Orthorhombic GdAuAs from first principles

The starting structure is that of ScPtP (Pnma), with Sc replaced by Gd, Pt replaced by Au, and P replaced by As.

Method
VASP relaxed the atoms and the lattice in PBE+U, with PBE PAW potentials (As, Gd, Au), a 520 eV cutoff, Gaussian smearing of 0.1 eV, U = 6 eV on Gd f and 4×6×3 k-points along the computed cell's own vectors. The spins are collinear and spin–orbit coupling is left out, so no moment has an orbital part. An atom's moment is the part within a sphere round it, so the atoms' moments needn't add up to the cell's. In a test, a search of spin orders like the one below ended with antiparallel spins for three in four known antiferromagnets, and with parallel ones for seven in eight ferromagnets.

Computing times, on virtual CPUs of a shared server
Method | k-points | Work | Runs | Total CPU time
PBE+U (VASP) | 4×6×3 | 1 cell of 12 atoms, relaxed | 9 | 22 h
A total includes any relaxation, mostly from another method's geometry, and further runs for band edges, spin states, other properties or references, whose cells and meshes can differ.

The PBE+U formation energy is against the pure elements, each relaxed by the same method, and has no fitted corrections. In a test on known compounds, such values lay typically 0.05 eV per atom from measured enthalpies, and over 0.18 in one case of ten. It doesn't show whether the crystal is stable against other compounds.

Results
Property | Method and value
Net spin moment of the 12-atom cell | PBE+U gives 29.00 μB
Formation energy | PBE+U gives −0.831 eV/atom
Volume | PBE+U gives 21.72 Å³ per atom

In PBE+U the state given has parallel spins, and no gap or one of under 0.1 eV. Its spins started with sizes of 7 μB on Gd. The crystal was first relaxed from a start with parallel spins, and two other patterns of signs were then tried at that geometry. The first state is the one given. The nearest other had antiparallel spins that cancel, and lay 2 meV per atom of Gd above it. So small a difference leaves the true order open. The relaxation kept the symmetry of the atoms and their starting spins. Any distortions of under 0.02 Å were then averaged out.

Structure
The crystal is orthorhombic, Pnma (No. 62), with a = 7.071 Å, b = 4.193 Å, c = 8.791 Å. These and the sites are of the conventional cell, and the computed one has 12 atoms.

Element | Site | Position | Spin moment in PBE+U (μB)
As | 4c | 0.2364, 1/4, 0.8920 | −0.04
Gd | 4c | 0.4776, 1/4, 0.1908 | 6.95
Au | 4c | 0.1690, 3/4, 0.0769 | −0.01